Relaxed structures: RuI3

In RuI3, one Ru atom in 6 was replaced by Mn, Fe or Co. All runs used one cell of 24 atoms, in which the atoms and the lattice relaxed.

RuI3 (P63/mcm), relaxed in r2SCAN+rVV10:
{"group": "P6_3/mcm", "cell": {"a": 6.973, "c": 6.145}, "sites": [["I", "6g", 0, 0.316, 0.25], ["Ru", "2b", 0, 0, 0]]}

Mn substituting for Ru in RuI3 (P63/mcm), 1 in 6, spin-polarized, relaxed in r2SCAN+rVV10:
{"group": "R-3m", "cell": {"a": 12.012, "c": 19.152}, "sites": [["I", "18h", 0.1046, 0.2092, 0.5826], ["I", "18h", 0.1049, 0.2098, 0.2533], ["I", "18h", 0.1056, 0.2112, 0.9107], ["Mn", "3a", 0, 0, 0], ["Ru", "3b", 0, 0, 0.5], ["Ru", "6c", 0, 0, 0.173], ["Ru", "6c", 0, 0, 0.3342]]}

Mn substituting for Ru in RuI3 (P63/mcm), 1 in 6, spin-polarized, relaxed in rVV10:
{"group": "R-3m", "cell": {"a": 12.03, "c": 19.08}, "sites": [["I", "18h", 0.1065, 0.213, 0.9131], ["I", "18h", 0.1069, 0.2138, 0.5827], ["I", "18h", 0.1078, 0.2157, 0.2526], ["Mn", "3a", 0, 0, 0], ["Ru", "3b", 0, 0, 0.5], ["Ru", "6c", 0, 0, 0.1724], ["Ru", "6c", 0, 0, 0.3339]]}

Fe substituting for Ru in RuI3 (P63/mcm), 1 in 6, spin-polarized, relaxed in r2SCAN+rVV10:
{"group": "R-3m", "cell": {"a": 12.012, "c": 19.105}, "sites": [["Fe", "3a", 0, 0, 0], ["I", "18h", 0.1046, 0.2093, 0.5827], ["I", "18h", 0.1047, 0.2095, 0.9127], ["I", "18h", 0.1049, 0.2098, 0.2527], ["Ru", "3b", 0, 0, 0.5], ["Ru", "6c", 0, 0, 0.1725], ["Ru", "6c", 0, 0, 0.3338]]}

Fe substituting for Ru in RuI3 (P63/mcm), 1 in 6, spin-polarized, relaxed in rVV10:
{"group": "R-3m", "cell": {"a": 11.999, "c": 19.037}, "sites": [["Fe", "3a", 0, 0, 0], ["I", "18h", 0.1067, 0.2135, 0.9136], ["I", "18h", 0.1076, 0.2151, 0.5825], ["I", "18h", 0.1078, 0.2155, 0.2527], ["Ru", "3b", 0, 0, 0.5], ["Ru", "6c", 0, 0, 0.1717], ["Ru", "6c", 0, 0, 0.3345]]}

Co substituting for Ru in RuI3 (P63/mcm), 1 in 6, spin-polarized, relaxed in r2SCAN+rVV10:
{"group": "R-3m", "cell": {"a": 12.085, "c": 18.741}, "sites": [["Co", "3a", 0, 0, 0], ["I", "18h", 0.0999, 0.1998, 0.9166], ["I", "18h", 0.1031, 0.2062, 0.5855], ["I", "18h", 0.1074, 0.2149, 0.2502], ["Ru", "3b", 0, 0, 0.5], ["Ru", "6c", 0, 0, 0.1761], ["Ru", "6c", 0, 0, 0.3253]]}

Co substituting for Ru in RuI3 (P63/mcm), 1 in 6, spin-polarized, relaxed in rVV10:
{"group": "R-3m", "cell": {"a": 12.046, "c": 18.903}, "sites": [["Co", "3a", 0, 0, 0], ["I", "18h", 0.1026, 0.2051, 0.9171], ["I", "18h", 0.1056, 0.2112, 0.5853], ["I", "18h", 0.1098, 0.2196, 0.2498], ["Ru", "3b", 0, 0, 0.5], ["Ru", "6c", 0, 0, 0.1746], ["Ru", "6c", 0, 0, 0.3266]]}
